Relaxed structures: SnSi5C6

In SnSi5C6, one Si atom in 20 (site 5 of 5) was replaced by B or Ga. All runs used one cell of 48 atoms, in which the atoms and the lattice relaxed.

B substituting for Si (site 5 of 5) in SnSi5C6 (P3m1), 1 in 20, relaxed in PBEsol (Quantum ESPRESSO):
{"group": "P3m1", "cell": {"a": 6.273, "c": 15.549}, "sites": [["B", "1a", 0, 0, 0.0089], ["C", "1a", 0, 0, 0.1195], ["C", "1a", 0, 0, 0.6067], ["C", "1b", "1/3", "2/3", 0.4474], ["C", "1b", "1/3", "2/3", 0.8123], ["C", "1c", "2/3", "1/3", 0.2881], ["C", "1c", "2/3", "1/3", 0.9673], ["C", "3d", 0.0017, 0.5009, 0.607], ["C", "3d", 0.1578, 0.3156, 0.9707], ["C", "3d", 0.1659, 0.3317, 0.2866], ["C", "3d", 0.333, 0.1665, 0.8089], ["C", "3d", 0.3333, 0.1666, 0.4485], ["C", "3d", 0.5003, 0.0006, 0.1281], ["Si", "1a", 0, 0, 0.4872], ["Si", "1b", "1/3", "2/3", 0.3245], ["Si", "1c", "2/3", "1/3", 0.1663], ["Si", "1c", "2/3", "1/3", 0.848], ["Si", "3d", 0.0007, 0.5003, 0.4871], ["Si", "3d", 0.0007, 0.5004, 0.0069], ["Si", "3d", 0.1642, 0.3283, 0.1637], ["Si", "3d", 0.1649, 0.3298, 0.8513], ["Si", "3d", 0.3328, 0.1664, 0.326], ["Sn", "1b", "1/3", "2/3", 0.673], ["Sn", "3d", 0.3332, 0.1666, 0.6705]]}

Ga substituting for Si (site 5 of 5) in SnSi5C6 (P3m1), 1 in 20, relaxed in PBEsol (Quantum ESPRESSO):
{"group": "P3m1", "cell": {"a": 6.316, "c": 15.651}, "sites": [["C", "1a", 0, 0, 0.1352], ["C", "1a", 0, 0, 0.607], ["C", "1b", "1/3", "2/3", 0.45], ["C", "1b", "1/3", "2/3", 0.8046], ["C", "1c", "2/3", "1/3", 0.2883], ["C", "1c", "2/3", "1/3", 0.9673], ["C", "3d", 0.0004, 0.5002, 0.1282], ["C", "3d", 0.1677, 0.3354, 0.2897], ["C", "3d", 0.1741, 0.3483, 0.9648], ["C", "3d", 0.3334, 0.1667, 0.8082], ["C", "3d", 0.3334, 0.1667, 0.449], ["C", "3d", 0.5009, 0.0017, 0.6067], ["Ga", "1a", 0, 0, 0.0071], ["Si", "1a", 0, 0, 0.4876], ["Si", "1b", "1/3", "2/3", 0.3285], ["Si", "1c", "2/3", "1/3", 0.1664], ["Si", "1c", "2/3", "1/3", 0.8476], ["Si", "3d", 0.0038, 0.5019, 0.0063], ["Si", "3d", 0.1661, 0.3322, 0.1679], ["Si", "3d", 0.1681, 0.3361, 0.8471], ["Si", "3d", 0.3332, 0.1666, 0.3272], ["Si", "3d", 0.5003, 0.0006, 0.4877], ["Sn", "1b", "1/3", "2/3", 0.6676], ["Sn", "3d", 0.3334, 0.1667, 0.6698]]}
